BaSrMgAs2 (Cm)

This crystal was built from Ba2MgAs2 (Cmc21) by replacing 50% of the Ba by Sr in an ordered pattern.

How was it computed?
The geometry is from r2SCAN (our DFT code, 500 eV cutoff) under symmetry constraints. Single-point runs followed with the hybrid HSE06 (VASP). Values from PBEsol (our DFT code) follow a separate relaxation.

Computing times, on virtual CPUs of a shared AMD EPYC server
Method | k-points | One run
r2SCAN (our DFT code) | 6×3×6 | 2.3 min on 1 CPU
PBEsol (our DFT code) | 6×3×6 | 82 s on 1 CPU
MN15-L (VASP) | 6×3×6 | not given
mBJ (VASP) | 6×3×6 | not given
RS-DDH (VASP) | 3×2×3 | not given
HSE06 (VASP) | 3×2×3 | not given
One run is the wall time to compute the 10-atom cell from scratch, at fixed geometry with those k-points, plus any analysis of its bands, orbitals and charges, which differs between methods. One run of RS-DDH (VASP) leaves out the run for its permittivity.

Where are the atoms?
Monoclinic, Cm (No. 8), with a = 17.105 Å, b = 4.524 Å, c = 7.985 Å, β = 90.6°
Mg 2a (0.5925, 0, 0.361), 2a (0.4052, 0, 0.846)
As 2a (0.8300, 0, 0.765), 2a (0.1681, 0, 0.289), 2a (0.5583, 0, 0.696), 2a (0.4424, 0, 0.206)
Sr 2a (0.9633, 0, 0.501), 2a (0.2036, 0, 0.663)
Ba 2a (0.0411, 0, 0.001), 2a (0.7956, 0, 0.170)

What is known of its stability?
At 0 K, r2SCAN finds no imaginary vibration at the zone centre. Its r2SCAN energy of mixing from Ba2MgAs2 and Sr2MgAs2 in the Cmc21 structure is +9 meV/atom.

What does the calculation predict?
Property | r2SCAN | HSE06 | PBEsol
Band gap (eV) | 1.37 | 1.62 | 0.96
Formation energy (eV/atom) | −1.269 | n/a | −1.063
Volume per atom (Å³) | 30.90 | n/a | 29.89
Mean static permittivity | 15.2 | n/a | n/a
Harmonic-mean hole mass (m_e) | 0.47 | n/a | 0.37

In r2SCAN the gap is nearly direct; the valence edge is mainly As p; the conduction edge is mainly Ba d and Sr d.